Relaxed structures: Na2H6SeSO10

One point defect at a time was put into Na2H6SeSO10: Na vacancy (site 1 of 2); S interstitial. The perfect cell has 40 atoms. Its lattice was held, and the atoms relaxed.

Na2H6SeSO10 (P1), relaxed in PBEsol:
40
Lattice="-0.0163 -7.8368 -0.0002 7.8679 0.0164 0.1252 0.3754 -3.9176 7.2799" pbc="T T T"
H 1.065 -0.38 0.096
H 4.99 -4.29 0.159
O 0.248 -1.374 0.927
O 4.174 -5.285 0.99
O 2.324 -3.682 1.196
O 6.25 -7.592 1.258
H 3.047 -2.031 1.508
H 6.973 -5.941 1.57
S 3.071 -4.772 1.834
O 3.494 -1.204 1.815
S 6.997 -8.682 1.896
O 7.42 -5.114 1.878
H 0.449 -5.43 2.046
H 4.391 -1.503 2.109
O 2.209 -5.854 2.311
O 6.151 -1.927 2.374
O 7.753 -8.064 3.134
O 3.827 -4.154 3.072
Na 2.28 -8.021 3.574
Na 6.222 -4.094 3.637
H 7.126 -7.456 3.718
H 3.2 -3.546 3.655
O 6.391 -6.444 4.533
O 2.465 -2.534 4.471
O 4.313 -8.198 4.842
O 0.388 -4.288 4.78
H 1.129 -5.845 5.115
H 5.055 -9.755 5.178
O 1.636 -6.645 5.412
Se 1.235 -3.055 5.437
O 5.562 -10.555 5.474
Se 5.161 -6.965 5.499
H 6.445 -10.193 5.743
H 2.519 -6.283 5.681
O 8.136 -9.641 6.044
O 4.21 -5.73 5.981
O 2.077 -3.686 6.826
O 6.002 -7.596 6.889
Na 4.503 -11.515 7.332
Na 0.578 -7.605 7.269

A neutral Na vacancy (site 1 of 2) in Na2H6SeSO10 (P1), 40-atom cell, spin-polarized, relaxed in PBEsol:
39
Lattice="-0.0163 -7.8368 -0.0002 7.8679 0.0164 0.1252 0.3754 -3.9176 7.2799" pbc="T T T"
H 5.013 -4.195 0.146
H 0.989 -0.477 0.111
O 0.12 -1.44 0.884
O 4.101 -5.205 0.977
O 6.178 -7.609 1.259
O 2.303 -3.569 1.285
H 6.915 -5.961 1.561
H 2.893 -1.968 1.699
O 3.514 -1.196 1.703
O 7.369 -5.129 1.844
S 6.922 -8.706 1.895
S 3.07 -4.684 1.897
H 0.392 -5.442 2.031
H 4.321 -1.484 2.202
O 2.136 -5.728 2.327
O 6.054 -1.939 2.384
O 7.713 -8.127 3.097
O 3.834 -4.129 3.108
Na 6.236 -4.094 3.64
H 7.143 -7.47 3.683
H 3.202 -3.484 3.84
O 6.444 -6.435 4.504
O 2.688 -2.636 4.627
O 0.487 -4.259 4.654
O 4.411 -8.262 4.806
H 1.165 -5.839 5.022
H 5.151 -9.758 5.191
Se 5.195 -6.983 5.434
Se 1.326 -3.103 5.448
O 5.647 -10.565 5.501
O 1.61 -6.593 5.491
H 2.57 -6.337 5.54
H 6.539 -10.216 5.755
O 0.38 -9.685 5.9
O 4.2 -5.756 5.856
O 6.027 -7.525 6.881
O 2.04 -3.79 6.874
Na 0.56 -7.641 7.227
Na 4.457 -11.508 7.281

A neutral S interstitial in Na2H6SeSO10 (P1), 40-atom cell, relaxed in PBEsol:
41
Lattice="-0.0163 -7.8368 -0.0002 7.8679 0.0164 0.1252 0.3754 -3.9176 7.2799" pbc="T T T"
Na 3.991 -7.665 0.093
Na 0.234 -3.527 0.12
O 1.647 -7.332 0.231
H 1.188 -8.1 0.707
O 4.272 -5.379 0.735
O 2.349 -3.91 1.136
O 0.189 -1.434 1.198
O 6.178 -7.649 1.355
H 3.015 -2.097 1.486
H 6.807 -6.031 1.609
O 7.244 -5.146 1.703
S 3.284 -4.869 1.723
O 3.432 -1.255 1.784
S 6.913 -8.691 2.091
H 4.321 -1.525 2.124
H 0.159 -5.293 2.158
O 2.683 -5.942 2.491
O 6.038 -1.893 2.597
O 4.191 -4.011 2.694
H 3.55 -3.366 3.221
O 7.634 -7.988 3.294
Na 6.238 -4.028 3.608
Na 2.184 -8.212 3.779
H 6.998 -7.316 3.82
O 0.556 -4.336 3.836
O 2.462 -2.694 3.934
O 6.271 -6.297 4.531
S 1.809 -3.91 4.56
O 4.339 -8.216 4.805
H 0.905 -5.971 4.84
H 5.008 -9.765 5.182
O 1.42 -6.581 5.413
O 5.469 -10.598 5.491
Se 5.082 -6.934 5.493
H 2.307 -6.158 5.544
O 1.266 -9.123 5.991
O 4.059 -5.768 5.993
H 6.175 -10.249 6.067
Se 0.771 -10.634 6.385
O 5.997 -7.54 6.837
H 5.398 -8.245 7.359
